Computed properties of ScNbAl4 (F-43m)

ScNbAl4 was derived from ScHfAl4 (F-43m) by replacing Hf by Nb.

How was it computed?
r2SCAN: meta-GGA DFT (our DFT code), gave the structure
HSE06: hybrid DFT (our DFT code), relaxed for itself
PBEsol: plane-wave DFT (our DFT code), relaxed for itself
RPA@r2SCAN: random-phase approximation (VASP), at the r2SCAN geometry

Computing times, on virtual CPUs of a shared AMD EPYC server
Method | k-points | One run
r2SCAN (our DFT code) | 9×9×9 | 22 s on 1 CPU
PBEsol (our DFT code) | 9×9×9 | 12 s on 1 CPU
MS1 (VASP) | 9×9×9 | not given
LAK (VASP) | 9×9×9 | not given
HSE06 (our DFT code) | 9×9×9 | 37 s on 6 CPUs
RPA@r2SCAN (VASP) | n/a | not given
PBEsol+DMFT (w2dynamics) | 14×14×14 | not given
One run is the wall time to compute the 6-atom cell from scratch, at fixed geometry with those k-points, plus any analysis of its bands, orbitals and charges, which differs between methods. The RPA's time for a cell covers about twenty starts of its program, on the primitive cell and several k-meshes, which count as one run. DMFT's k-points and times are for primitive cells, which can have fewer atoms, and one run covers its bands and all the iterations of its loop.

The RPA's numerical error is about 5 meV per atom in a crystal with a clear gap and 15 in one without, or at times three times that, so it doesn't resolve smaller differences.

Where are the atoms?
data_ScNbAl4
_symmetry_space_group_name_H-M 'F-43m'
_symmetry_Int_Tables_number 216
_cell_length_a 7.374
_cell_length_b 7.374
_cell_length_c 7.374
_cell_angle_alpha 90
_cell_angle_beta 90
_cell_angle_gamma 90
loop_
_atom_site_label
_atom_site_fract_x
_atom_site_fract_y
_atom_site_fract_z
Al1 0.1247 0.1247 0.6247
Sc1 0 0 0
Nb1 0.25 0.25 0.25

What does the calculation predict?
Property | Method and value
Formation energy (eV/atom) | r2SCAN gives −0.478, HSE06 gives −0.480, PBEsol gives −0.407, RPA@r2SCAN gives −0.432
Volume per atom (Å³) | r2SCAN gives 16.71, HSE06 gives 16.67, PBEsol gives 16.52
Bulk modulus (GPa) | HSE06 gives 122, PBEsol gives 119
Shear modulus (GPa) | HSE06 gives 103, PBEsol gives 98
Debye temperature from elasticity (K) | HSE06 gives 644, PBEsol gives 627
Highest TO phonon at Γ (cm⁻¹) | r2SCAN gives 527, HSE06 gives 523, PBEsol gives 525

It has no band gap in r2SCAN. It has none in HSE06 either. Dynamical mean-field theory (PBEsol+DMFT in w2dynamics; U = 3 eV and J = 0.48 eV on Nb d) describes the paramagnet at 600 K. Such results depend on U and J. The paramagnet is a Fermi liquid. It has a mass enhancement of 1.1 and no large unscreened d moment.

What is known of its stability?
At 0 K, r2SCAN finds no imaginary vibration at the zone centre.